Relaxed structures: ZnAl6SiN8

Biaxial strain was applied to ZnAl6SiN8 in the (010) plane. Positive strain is tensile. Indices refer to the conventional cell of the ordered crystal (Pm). The atoms and the rest of the lattice relaxed, so that the only stress is the imposed one.

ZnAl6SiN8 (Pm), -1.5% biaxial strain in the (010) plane, relaxed in PBE:
{"group": "Pm", "cell": {"a": 4.948, "b": 6.361, "c": 5.305, "beta": 90.07}, "sites": [["Al", "1a", 0.9994, 0, 0.6691], ["Al", "1b", 0.0061, 0.5, 0.6658], ["Al", "2c", 0.0022, 0.2499, 0.1673], ["Al", "2c", 0.5009, 0.2511, 0.8325], ["N", "1a", 0.0908, 0, 0.3281], ["N", "1a", 0.6236, 0, 0.7012], ["N", "1b", 0.1429, 0.5, 0.3304], ["N", "1b", 0.6167, 0.5, 0.6454], ["N", "2c", 0.1188, 0.2531, 0.8293], ["N", "2c", 0.6205, 0.2797, 0.1687], ["Si", "1b", 0.5025, 0.5, 0.3279], ["Zn", "1a", 0.5006, 0, 0.3369]]}

ZnAl6SiN8 (Pm), -0.75% biaxial strain in the (010) plane, relaxed in PBE:
{"group": "Pm", "cell": {"a": 4.986, "b": 6.328, "c": 5.345, "beta": 90.07}, "sites": [["Al", "1a", 0.9984, 0, 0.6687], ["Al", "1b", 0.0058, 0.5, 0.6652], ["Al", "2c", 0.0015, 0.2499, 0.1668], ["Al", "2c", 0.5001, 0.2511, 0.8329], ["N", "1a", 0.091, 0, 0.3298], ["N", "1a", 0.6244, 0, 0.6999], ["N", "1b", 0.1441, 0.5, 0.3314], ["N", "1b", 0.6174, 0.5, 0.6438], ["N", "2c", 0.1195, 0.253, 0.8306], ["N", "2c", 0.621, 0.2794, 0.1674], ["Si", "1b", 0.5025, 0.5, 0.3278], ["Zn", "1a", 0.4992, 0, 0.338]]}

ZnAl6SiN8 (Pm), +0.75% biaxial strain in the (010) plane, relaxed in PBE:
{"group": "Pm", "cell": {"a": 5.061, "b": 6.268, "c": 5.426, "beta": 90.07}, "sites": [["Al", "1a", 0.9966, 0, 0.6681], ["Al", "1b", 0.0057, 0.5, 0.6641], ["Al", "2c", 0.0005, 0.25, 0.166], ["Al", "2c", 0.4989, 0.2512, 0.8336], ["N", "1a", 0.0911, 0, 0.3327], ["N", "1a", 0.6258, 0, 0.6978], ["N", "1b", 0.1463, 0.5, 0.3331], ["N", "1b", 0.6185, 0.5, 0.6409], ["N", "2c", 0.1207, 0.2528, 0.833], ["N", "2c", 0.6219, 0.2787, 0.1653], ["Si", "1b", 0.5027, 0.5, 0.3274], ["Zn", "1a", 0.4967, 0, 0.3402]]}

ZnAl6SiN8 (Pm), +1.5% biaxial strain in the (010) plane, relaxed in PBE:
{"group": "Pm", "cell": {"a": 5.099, "b": 6.241, "c": 5.466, "beta": 90.07}, "sites": [["Al", "1a", 0.9957, 0, 0.6679], ["Al", "1b", 0.0057, 0.5, 0.6636], ["Al", "2c", 0.0001, 0.25, 0.1657], ["Al", "2c", 0.4984, 0.2512, 0.8339], ["N", "1a", 0.091, 0, 0.334], ["N", "1a", 0.6264, 0, 0.6969], ["N", "1b", 0.1474, 0.5, 0.3337], ["N", "1b", 0.6189, 0.5, 0.6395], ["N", "2c", 0.1212, 0.2527, 0.834], ["N", "2c", 0.6222, 0.2784, 0.1643], ["Si", "1b", 0.5028, 0.5, 0.3272], ["Zn", "1a", 0.4956, 0, 0.3412]]}

ZnAl6SiN8 (Pm), +1.5% biaxial strain in the (010) plane, other dimensions held, relaxed in PBE:
{"group": "Pm", "cell": {"a": 5.099, "b": 6.296, "c": 5.466, "beta": 90.07}, "sites": [["Al", "1a", 0.9959, 0, 0.6681], ["Al", "1b", 0.0061, 0.5, 0.664], ["Al", "2c", 0.0004, 0.25, 0.1659], ["Al", "2c", 0.4987, 0.2511, 0.8337], ["N", "1a", 0.0905, 0, 0.333], ["N", "1a", 0.6259, 0, 0.6981], ["N", "1b", 0.1471, 0.5, 0.3332], ["N", "1b", 0.6187, 0.5, 0.6401], ["N", "2c", 0.1208, 0.2528, 0.8332], ["N", "2c", 0.622, 0.279, 0.165], ["Si", "1b", 0.5031, 0.5, 0.3271], ["Zn", "1a", 0.4961, 0, 0.3409]]}
